Computed properties of Y3Pd2Mg (P4/mmm)

Y3Pd2Mg was derived from Y3Pd2Al (P4/mmm) by replacing Al by Mg.

Method
The geometry is from r2SCAN (our DFT code, 500 eV cutoff) under symmetry constraints. Single-point runs followed with optB86b-vdW (VASP). Values from PBEsol (Quantum ESPRESSO) and the machine-learned potential SevenNet-0 follow a separate relaxation.

Computing times, on virtual CPUs of a shared AMD EPYC server
Method | k-points | One run
r2SCAN (our DFT code) | 10×10×4 | 48 s on 1 CPU
r2SCAN (GPAW) | 10×10×4 | not given
PBEsol (Quantum ESPRESSO) | 10×10×4 | not given
optB86b-vdW (VASP) | 10×10×4 | not given
r2SCAN+rVV10 (VASP) | 10×10×4 | not given
HSE06 (our DFT code) | 8×8×3 | 38 s on 4 CPUs
HISS (our DFT code) | 8×8×3 | 42 s on 4 CPUs
SevenNet-0 | n/a | under 1 s on 1 CPU
PBEsol+DMFT (w2dynamics) | 10×10×4 | not given
One run is the wall time to compute the 6-atom cell from scratch, at fixed geometry with those k-points, plus any analysis of its bands, orbitals and charges, which differs between methods. DMFT's k-points and times are for primitive cells, which can have fewer atoms, and one run covers its bands and all the iterations of its loop.

The density of states is a broadened average over interpolated bands, and can be 20% or more from the value at the Fermi level itself.

Structure
The crystal is tetragonal (P4/mmm). Its primitive cell in fractional coordinates:
a, b, c = 3.592, 3.592, 10.867 Å; α, β, γ = 90°, 90°, 90°
Mg 0.5 0.5 0.5
Y 0 0 0
Y 0 0 0.3077
Y 0 0 0.6923
Pd 0.5 0.5 0.1591
Pd 0.5 0.5 0.8409

Properties
Method | Formation energy (eV/atom) | Volume per atom (Å³) | Bulk modulus (GPa) | Density of states at E_F (states/eV per atom)
r2SCAN | −0.639 | 23.37 | n/a | 0.65
PBEsol | −0.605 | 22.54 | n/a | 0.70
SevenNet-0 | −0.630 | 23.70 | 57 | n/a
optB86b-vdW | n/a | n/a | n/a | 0.73

It has no band gap in r2SCAN. It has none in HSE06 or HISS either. Dynamical mean-field theory (PBEsol+DMFT in w2dynamics; U = 5.1 eV and J = 0.7 eV on Pd d) describes the paramagnet at 600 K. Such results depend on U and J. The paramagnet is a Fermi liquid. It has a mass enhancement of 1.0 and no large unscreened d moment.

Stability
At 0 K, SevenNet-0 finds a vibration that is very soft or unstable.